Relaxed structures: CsSbP2O8

A uniaxial stress strained CsSbP2O8 along [0001]. Positive strain is tensile. The atoms and the rest of the lattice relaxed, so that the only stress is the imposed one.

CsSbP2O8 (P-3), relaxed in PBEsol (VASP):
{"group": "P-3", "cell": {"a": 4.853, "c": 9.208}, "sites": [["Cs", "1a", 0, 0, 0], ["O", "2d", "1/3", "2/3", 0.8518], ["O", "6g", 0.0508, 0.7012, 0.6278], ["P", "2d", "1/3", "2/3", 0.6902], ["Sb", "1b", 0, 0, 0.5]]}

CsSbP2O8 (P-3), relaxed in optB88-vdW (CP2K):
{"group": "P-3", "cell": {"a": 4.854, "c": 9.267}, "sites": [["Cs", "1a", 0, 0, 0], ["O", "2d", "1/3", "2/3", 0.8537], ["O", "6g", 0.0398, 0.6868, 0.6308], ["P", "2d", "1/3", "2/3", 0.6927], ["Sb", "1b", 0, 0, 0.5]]}

CsSbP2O8 (P-3), -1.6% uniaxial strain along [0001], relaxed in PBEsol (VASP):
{"group": "P-3", "cell": {"a": 4.867, "c": 9.061}, "sites": [["Cs", "1a", 0, 0, 0], ["O", "2d", "1/3", "2/3", 0.8568], ["O", "6g", 0.0522, 0.7025, 0.6294], ["P", "2d", "1/3", "2/3", 0.6926], ["Sb", "1b", 0, 0, 0.5]]}

CsSbP2O8 (P-3), -1.6% uniaxial strain along [0001], relaxed in optB88-vdW (CP2K):
{"group": "P-3", "cell": {"a": 4.872, "c": 9.12}, "sites": [["Cs", "1a", 0, 0, 0], ["O", "2d", "1/3", "2/3", 0.8582], ["O", "6g", 0.0416, 0.6882, 0.632], ["P", "2d", "1/3", "2/3", 0.6947], ["Sb", "1b", 0, 0, 0.5]]}

CsSbP2O8 (P-3), -0.8% uniaxial strain along [0001], relaxed in PBEsol (VASP):
{"group": "P-3", "cell": {"a": 4.86, "c": 9.134}, "sites": [["Cs", "1a", 0, 0, 0], ["O", "2d", "1/3", "2/3", 0.8543], ["O", "6g", 0.0514, 0.7018, 0.6286], ["P", "2d", "1/3", "2/3", 0.6914], ["Sb", "1b", 0, 0, 0.5]]}

CsSbP2O8 (P-3), -0.8% uniaxial strain along [0001], relaxed in optB88-vdW (CP2K):
{"group": "P-3", "cell": {"a": 4.862, "c": 9.194}, "sites": [["Cs", "1a", 0, 0, 0], ["O", "2d", "1/3", "2/3", 0.8564], ["O", "6g", 0.0409, 0.6876, 0.6315], ["P", "2d", "1/3", "2/3", 0.694], ["Sb", "1b", 0, 0, 0.5]]}

CsSbP2O8 (P-3), +0.8% uniaxial strain along [0001], relaxed in PBEsol (VASP):
{"group": "P-3", "cell": {"a": 4.846, "c": 9.282}, "sites": [["Cs", "1a", 0, 0, 0], ["O", "2d", "1/3", "2/3", 0.8494], ["O", "6g", 0.05, 0.7005, 0.627], ["P", "2d", "1/3", "2/3", 0.689], ["Sb", "1b", 0, 0, 0.5]]}

CsSbP2O8 (P-3), +0.8% uniaxial strain along [0001], relaxed in optB88-vdW (CP2K):
{"group": "P-3", "cell": {"a": 4.846, "c": 9.342}, "sites": [["Cs", "1a", 0, 0, 0], ["O", "2d", "1/3", "2/3", 0.8517], ["O", "6g", 0.0392, 0.6862, 0.6302], ["P", "2d", "1/3", "2/3", 0.6918], ["Sb", "1b", 0, 0, 0.5]]}

CsSbP2O8 (P-3), +1.6% uniaxial strain along [0001], relaxed in PBEsol (VASP):
{"group": "P-3", "cell": {"a": 4.84, "c": 9.355}, "sites": [["Cs", "1a", 0, 0, 0], ["O", "2d", "1/3", "2/3", 0.847], ["O", "6g", 0.0494, 0.6999, 0.6261], ["P", "2d", "1/3", "2/3", 0.6878], ["Sb", "1b", 0, 0, 0.5]]}

CsSbP2O8 (P-3), +1.6% uniaxial strain along [0001], relaxed in optB88-vdW (CP2K):
{"group": "P-3", "cell": {"a": 4.84, "c": 9.416}, "sites": [["Cs", "1a", 0, 0, 0], ["O", "2d", "1/3", "2/3", 0.8488], ["O", "6g", 0.0385, 0.6854, 0.629], ["P", "2d", "1/3", "2/3", 0.6902], ["Sb", "1b", 0, 0, 0.5]]}

CsSbP2O8 (P-3), +1.6% uniaxial strain along [0001], other dimensions held, relaxed in PBEsol (VASP):
{"group": "P-3", "cell": {"a": 4.853, "c": 9.355}, "sites": [["Cs", "1a", 0, 0, 0], ["O", "2d", "1/3", "2/3", 0.8467], ["O", "6g", 0.051, 0.7014, 0.626], ["P", "2d", "1/3", "2/3", 0.6875], ["Sb", "1b", 0, 0, 0.5]]}

CsSbP2O8 (P-3), +1.6% uniaxial strain along [0001], other dimensions held, relaxed in optB88-vdW (CP2K):
{"group": "P-3", "cell": {"a": 4.854, "c": 9.416}, "sites": [["Cs", "1a", 0, 0, 0], ["O", "2d", "1/3", "2/3", 0.8486], ["O", "6g", 0.04, 0.6868, 0.6289], ["P", "2d", "1/3", "2/3", 0.6899], ["Sb", "1b", 0, 0, 0.5]]}
